Relaxed structures: Mn2Ni4HgSi

In Mn2Ni4HgSi, every Hg atom was replaced by Mg, Zn, Cd or Au. Each began in the structure of Mn2Ni4HgSi, and the atoms and the lattice relaxed within its symmetry.

Mn2Ni4ZnSi (R-3m), held on the lattice of Mn2Ni4HgSi, spin-polarized, relaxed in PBEsol (Quantum ESPRESSO):
{"group": "R-3m", "cell": {"a": 4.065, "c": 20.402}, "sites": [["Mn", "6c", 0, 0, 0.2478], ["Ni", "6c", 0, 0, 0.1203], ["Ni", "6c", 0, 0, 0.3701], ["Si", "3a", 0, 0, 0], ["Zn", "3b", 0, 0, 0.5]]}
